Cubic MgCu4Bi from first principles

The starting structure is a calculated one from the Alexandria database (agm001179439).

Structure relaxed by r2SCAN in our DFT code. Relaxed separately: PBEsol (our DFT code), the machine-learned potential PET-OMAD-S and the hybrid HISS (our DFT code).

Computing times, on virtual CPUs of a shared AMD EPYC server
Method | k-points | One run
r2SCAN (our DFT code) | 9×9×9 | 32 s on 1 CPU
r2SCAN (VASP) | 9×9×9 | not given
PBEsol (our DFT code) | 9×9×9 | 30 s on 1 CPU
r2SCAN+rVV10 (our DFT code) | 9×9×9 | 37 s on 1 CPU
HISS (our DFT code) | 9×9×9 | 48 s on 8 CPUs
HSE06 (our DFT code) | 9×9×9 | 60 s on 8 CPUs
PET-OMAD-S | n/a | under 1 s on 1 CPU
One run is the wall time to compute the 6-atom cell from scratch, at fixed geometry with those k-points, plus any analysis of its bands, orbitals and charges, which differs between methods.

HISS tends to make a metal's bands too wide and its moments too large, so a GGA is often nearer to measurement. HISS is a doubly range-separated hybrid on PBE, with exact exchange only at middle range. The density of states is a broadened average over interpolated bands, and can be 20% or more from the value at the Fermi level itself.

Property | Method and value
Formation energy (eV/atom) | r2SCAN gives 0.012, PBEsol gives −0.028, PET-OMAD-S gives −0.043
Bulk modulus (GPa) | PBEsol gives 106, PET-OMAD-S gives 93, HISS gives 87
Density of states within 0.4 eV of E_F (states/eV per atom) | r2SCAN gives 0.29, PBEsol gives 0.30, HISS gives 0.26
Shear modulus (GPa) | PBEsol gives 37, PET-OMAD-S gives 36, HISS gives 32

At 0 K, PBEsol finds no imaginary vibration at the zone centre.

The crystal is cubic (F-43m). Its primitive cell in POSCAR format:
MgCu4Bi
1.0
-3.5805 0 -3.5805
0 -3.5805 -3.5805
-3.5805 -3.5805 0
Mg Cu Bi
1 4 1
Direct
0 0 0
0.1216 0.6261 0.6261
0.6261 0.6261 0.1216
0.6261 0.6261 0.6261
0.6261 0.1216 0.6261
0.25 0.25 0.25